Relaxed structures: Ga4AlP5

Biaxial strain was applied to Ga4AlP5 in the (0001) plane. Positive strain is tensile. Indices refer to the conventional cell of the ordered crystal (R3m). On the cubic axes of the simpler crystal in which Al and Ga aren't told apart, (0001) is of the type {111}. The atoms and the rest of the lattice relaxed, so that the only stress is the imposed one.

Ga4AlP5 (R3m), -0.75% biaxial strain in the (0001) plane, relaxed in LDA (VASP):
{"group": "R3m", "cell": {"a": 3.794, "c": 46.98}, "sites": [["Al", "3a", 0, 0, 0.1999], ["Ga", "3a", 0, 0, 0], ["Ga", "3a", 0, 0, 0.3998], ["Ga", "3a", 0, 0, 0.6002], ["Ga", "3a", 0, 0, 0.7996], ["P", "3a", 0, 0, 0.1498], ["P", "3a", 0, 0, 0.3501], ["P", "3a", 0, 0, 0.5504], ["P", "3a", 0, 0, 0.7499], ["P", "3a", 0, 0, 0.9503]]}

Ga4AlP5 (R3m), -1.5% biaxial strain in the (0001) plane, relaxed in LDA (VASP):
{"group": "R3m", "cell": {"a": 3.765, "c": 47.162}, "sites": [["Al", "3a", 0, 0, 0.8002], ["Ga", "3a", 0, 0, 0.0001], ["Ga", "3a", 0, 0, 0.2006], ["Ga", "3a", 0, 0, 0.3999], ["Ga", "3a", 0, 0, 0.6003], ["P", "3a", 0, 0, 0.0496], ["P", "3a", 0, 0, 0.25], ["P", "3a", 0, 0, 0.4495], ["P", "3a", 0, 0, 0.6498], ["P", "3a", 0, 0, 0.8501]]}

Ga4AlP5 (R3m), -2.25% biaxial strain in the (0001) plane, relaxed in LDA (VASP):
{"group": "R3m", "cell": {"a": 3.736, "c": 47.344}, "sites": [["Al", "3a", 0, 0, 0.8003], ["Ga", "3a", 0, 0, 0.0002], ["Ga", "3a", 0, 0, 0.2007], ["Ga", "3a", 0, 0, 0.4], ["Ga", "3a", 0, 0, 0.6004], ["P", "3a", 0, 0, 0.0494], ["P", "3a", 0, 0, 0.2499], ["P", "3a", 0, 0, 0.4493], ["P", "3a", 0, 0, 0.6497], ["P", "3a", 0, 0, 0.85]]}

Ga4AlP5 (R3m), -2.25% biaxial strain in the (0001) plane, other dimensions held, relaxed in LDA (VASP):
{"group": "R3m", "cell": {"a": 3.736, "c": 46.807}, "sites": [["Al", "3a", 0, 0, 0.8002], ["Ga", "3a", 0, 0, 0.0001], ["Ga", "3a", 0, 0, 0.2006], ["Ga", "3a", 0, 0, 0.3999], ["Ga", "3a", 0, 0, 0.6003], ["P", "3a", 0, 0, 0.0495], ["P", "3a", 0, 0, 0.25], ["P", "3a", 0, 0, 0.4494], ["P", "3a", 0, 0, 0.6498], ["P", "3a", 0, 0, 0.8501]]}
